Relaxed structures: Cd2Bi

In Cd2Bi at 6 GPa, every Bi atom was replaced by Na, Zn, Sn or Pb. Each began in the structure of Cd2Bi, and the atoms and the lattice relaxed at 6 GPa within its symmetry.

Cd2Bi (P63/mmc), at 6 GPa, relaxed in PBE (Quantum ESPRESSO):
{"group": "P6_3/mmc", "cell": {"a": 5.251, "c": 6.054}, "sites": [["Bi", "2c", "1/3", "2/3", 0.25], ["Cd", "2a", 0, 0, 0], ["Cd", "2d", "1/3", "2/3", 0.75]]}

Cd2Na (P63/mmc), at 6 GPa, relaxed in PBE (Quantum ESPRESSO):
{"group": "P6_3/mmc", "cell": {"a": 4.905, "c": 5.893}, "sites": [["Cd", "2a", 0, 0, 0], ["Cd", "2d", "1/3", "2/3", 0.75], ["Na", "2c", "1/3", "2/3", 0.25]]}

Cd2Zn (P63/mmc), at 6 GPa, relaxed in PBE (Quantum ESPRESSO):
{"group": "P6_3/mmc", "cell": {"a": 4.709, "c": 5.832}, "sites": [["Cd", "2a", 0, 0, 0], ["Cd", "2d", "1/3", "2/3", 0.75], ["Zn", "2c", "1/3", "2/3", 0.25]]}

Cd2Sn (P63/mmc), at 6 GPa, relaxed in PBE (Quantum ESPRESSO):
{"group": "P6_3/mmc", "cell": {"a": 5.136, "c": 5.944}, "sites": [["Cd", "2a", 0, 0, 0], ["Cd", "2d", "1/3", "2/3", 0.75], ["Sn", "2c", "1/3", "2/3", 0.25]]}

Cd2Pb (P63/mmc), at 6 GPa, relaxed in PBE (Quantum ESPRESSO):
{"group": "P6_3/mmc", "cell": {"a": 5.227, "c": 6.027}, "sites": [["Cd", "2a", 0, 0, 0], ["Cd", "2d", "1/3", "2/3", 0.75], ["Pb", "2c", "1/3", "2/3", 0.25]]}
